Relaxed structures: HfZr2TiO8

In HfZr2TiO8, one Hf atom in 4 was replaced by In or Bi. All runs used one cell of 48 atoms, in which the atoms and the lattice relaxed.

In substituting for Hf in HfZr2TiO8 (I-4), 1 in 4, relaxed in r2SCAN:
{"group": "I-4", "cell": {"a": 7.132, "c": 20.934}, "sites": [["Hf", "2a", 0, 0, 0], ["Hf", "2b", 0, 0, 0.5], ["Hf", "2d", 0, 0.5, 0.75], ["In", "2c", 0, 0.5, 0.25], ["O", "8g", 0.0275, 0.7478, 0.9212], ["O", "8g", 0.0278, 0.7481, 0.422], ["O", "8g", 0.0285, 0.2554, 0.6705], ["O", "8g", 0.0293, 0.2362, 0.169], ["O", "8g", 0.0404, 0.2467, 0.299], ["O", "8g", 0.0417, 0.7525, 0.5466], ["O", "8g", 0.0426, 0.7515, 0.0457], ["O", "8g", 0.0469, 0.2518, 0.7953], ["Ti", "8g", 0.2491, 0.7503, 0.3755], ["Zr", "4e", 0, 0, 0.2502], ["Zr", "4f", 0, 0.5, 0.5007], ["Zr", "8g", 0.249, 0.7503, 0.1251]]}

In substituting for Hf in HfZr2TiO8 (I-4), 1 in 4, relaxed in LDA:
{"group": "I-4", "cell": {"a": 7.051, "c": 20.551}, "sites": [["Hf", "2a", 0, 0, 0], ["Hf", "2b", 0, 0, 0.5], ["Hf", "2d", 0, 0.5, 0.75], ["In", "2c", 0, 0.5, 0.25], ["O", "8g", 0.0276, 0.7475, 0.4236], ["O", "8g", 0.0277, 0.2534, 0.6718], ["O", "8g", 0.0279, 0.7473, 0.9222], ["O", "8g", 0.0296, 0.2338, 0.1699], ["O", "8g", 0.0365, 0.2482, 0.3005], ["O", "8g", 0.0396, 0.7527, 0.5481], ["O", "8g", 0.0411, 0.7516, 0.0468], ["O", "8g", 0.0455, 0.2522, 0.7965], ["Ti", "8g", 0.2478, 0.751, 0.3754], ["Zr", "4e", 0, 0, 0.2502], ["Zr", "4f", 0, 0.5, 0.5009], ["Zr", "8g", 0.2485, 0.7507, 0.125]]}

Bi substituting for Hf in HfZr2TiO8 (I-4), 1 in 4, spin-polarized, relaxed in r2SCAN:
{"group": "I-4", "cell": {"a": 7.146, "c": 21.018}, "sites": [["Bi", "2c", 0, 0.5, 0.25], ["Hf", "2a", 0, 0, 0], ["Hf", "2b", 0, 0, 0.5], ["Hf", "2d", 0, 0.5, 0.75], ["O", "8g", 0.0261, 0.7496, 0.4221], ["O", "8g", 0.0273, 0.7496, 0.9211], ["O", "8g", 0.0292, 0.2616, 0.6696], ["O", "8g", 0.0296, 0.2402, 0.1689], ["O", "8g", 0.0401, 0.7514, 0.5463], ["O", "8g", 0.0408, 0.2386, 0.3003], ["O", "8g", 0.0426, 0.7514, 0.0455], ["O", "8g", 0.0501, 0.2506, 0.7949], ["Ti", "8g", 0.2476, 0.2481, 0.6236], ["Zr", "4e", 0, 0, 0.2476], ["Zr", "4f", 0, 0.5, 0], ["Zr", "8g", 0.2461, 0.2515, 0.8763]]}

Bi substituting for Hf in HfZr2TiO8 (I-4), 1 in 4, spin-polarized, relaxed in LDA:
{"group": "I-4", "cell": {"a": 7.066, "c": 20.628}, "sites": [["Bi", "2c", 0, 0.5, 0.25], ["Hf", "2a", 0, 0, 0], ["Hf", "2b", 0, 0, 0.5], ["Hf", "2d", 0, 0.5, 0.75], ["O", "8g", 0.0258, 0.7491, 0.4239], ["O", "8g", 0.028, 0.7494, 0.9221], ["O", "8g", 0.0285, 0.262, 0.6711], ["O", "8g", 0.0303, 0.24, 0.1702], ["O", "8g", 0.0363, 0.2385, 0.3025], ["O", "8g", 0.0374, 0.7517, 0.548], ["O", "8g", 0.0411, 0.7514, 0.0466], ["O", "8g", 0.0498, 0.25, 0.7959], ["Ti", "8g", 0.2462, 0.7535, 0.3764], ["Zr", "4e", 0, 0, 0.2481], ["Zr", "4f", 0, 0.5, 0.5004], ["Zr", "8g", 0.2456, 0.2506, 0.8763]]}
